Relaxed structures: HfCo2B2

Films of HfCo2B2 with (100) faces were cut to different thicknesses. Each has the bulk's composition, and bare surfaces. Indices refer to the conventional cell of the ordered crystal (I4/mmm). The in-plane lattice was held at the bulk's, and all atoms relaxed.

The (100) surface of HfCo2B2 (I4/mmm), 3.4 Å film, relaxed in r2SCAN:
10
Lattice="3.4368 0 0 0 8.4672 0 0 0 14.7105" pbc="T T F"
Hf 1.718 4.234 6.446
Co 0 1.888 6.526
Co 0 6.579 6.526
B 1.718 0.888 6.857
B 1.718 7.579 6.857
B 0 3.346 7.854
B 0 5.122 7.854
Co 1.718 2.345 8.185
Co 1.718 6.122 8.185
Hf 0 0 8.264

The (100) surface of HfCo2B2 (I4/mmm), 3.4 Å film, relaxed in PBEsol:
10
Lattice="3.4213 0 0 0 8.452 0 0 0 14.7105" pbc="T T F"
Co 0 1.898 6.522
Hf 1.711 4.226 6.462
Co 0 6.554 6.522
B 1.711 0.888 6.842
B 1.711 7.564 6.842
B 0 3.338 7.869
B 0 5.114 7.869
Hf 0 0 8.248
Co 1.711 2.328 8.188
Co 1.711 6.124 8.188

The (100) surface of HfCo2B2 (I4/mmm), 5.1 Å film, relaxed in r2SCAN:
15
Lattice="3.4368 0 0 0 8.4672 0 0 0 16.421" pbc="T T F"
Co 0 2.069 6.506
Co 0 6.398 6.506
B 1.718 0.894 6.622
Hf 1.718 4.234 6.612
B 1.718 7.573 6.622
Hf 0 0 8.211
Co 1.718 2.146 8.211
B 0 3.239 8.211
B 0 5.228 8.211
Co 1.718 6.322 8.211
B 1.718 0.894 9.799
Hf 1.718 4.234 9.809
B 1.718 7.573 9.799
Co 0 2.069 9.915
Co 0 6.398 9.915

The (100) surface of HfCo2B2 (I4/mmm), 5.1 Å film, relaxed in PBEsol:
15
Lattice="3.4213 0 0 0 8.452 0 0 0 16.421" pbc="T T F"
Co 0 2.065 6.509
Co 0 6.387 6.509
B 1.711 0.894 6.629
Hf 1.711 4.226 6.617
B 1.711 7.558 6.629
Hf 0 0 8.211
Co 1.711 2.146 8.211
B 0 3.239 8.211
B 0 5.213 8.211
Co 1.711 6.306 8.211
B 1.711 0.894 9.792
Hf 1.711 4.226 9.804
B 1.711 7.558 9.792
Co 0 2.065 9.912
Co 0 6.387 9.912

The (100) surface of HfCo2B2 (I4/mmm), 6.8 Å film, relaxed in r2SCAN:
20
Lattice="3.4368 0 0 0 8.4672 0 0 0 18.1315" pbc="T T F"
Co 0 2.017 6.48
Co 0 6.45 6.48
B 1.718 0.887 6.649
Hf 1.718 4.234 6.618
B 1.718 7.58 6.649
B 0 3.24 8.146
B 0 5.228 8.146
Hf 0 0 8.249
Co 1.718 2.13 8.207
Co 1.718 6.337 8.207
Co 0 2.103 9.925
Hf 1.718 4.234 9.882
Co 0 6.364 9.925
B 1.718 0.994 9.985
B 1.718 7.473 9.985
Hf 0 0 11.514
B 0 3.347 11.483
B 0 5.121 11.483
Co 1.718 2.217 11.652
Co 1.718 6.251 11.652

The (100) surface of HfCo2B2 (I4/mmm), 6.8 Å film, relaxed in PBEsol:
20
Lattice="3.4213 0 0 0 8.452 0 0 0 18.1315" pbc="T T F"
Co 0 2.022 6.491
Co 0 6.43 6.491
Hf 1.711 4.226 6.626
B 1.711 0.888 6.658
B 1.711 7.564 6.658
Hf 0 0 8.24
Co 1.711 2.131 8.214
B 0 3.247 8.153
B 0 5.205 8.153
Co 1.711 6.321 8.214
Co 0 2.095 9.917
Hf 1.711 4.226 9.891
Co 0 6.357 9.917
B 1.711 0.979 9.978
B 1.711 7.473 9.978
Hf 0 0 11.505
B 0 3.338 11.473
B 0 5.114 11.473
Co 1.711 2.204 11.64
Co 1.711 6.248 11.64
